Relaxed structures: PtCu3

In PtCu3, every Pt atom was replaced by Ni, Pd or Au. Each began in the structure of PtCu3, and the atoms and the lattice relaxed within its symmetry.

PtCu3 (Pm-3m), relaxed in PBEsol (Quantum ESPRESSO):
{"group": "Pm-3m", "cell": {"a": 3.662}, "sites": [["Cu", "3c", 0, 0.5, 0.5], ["Pt", "1a", 0, 0, 0]]}

PtCu3 (Pm-3m), relaxed in r2SCAN (GPAW):
{"group": "Pm-3m", "cell": {"a": 3.698}, "sites": [["Cu", "3c", 0, 0.5, 0.5], ["Pt", "1a", 0, 0, 0]]}
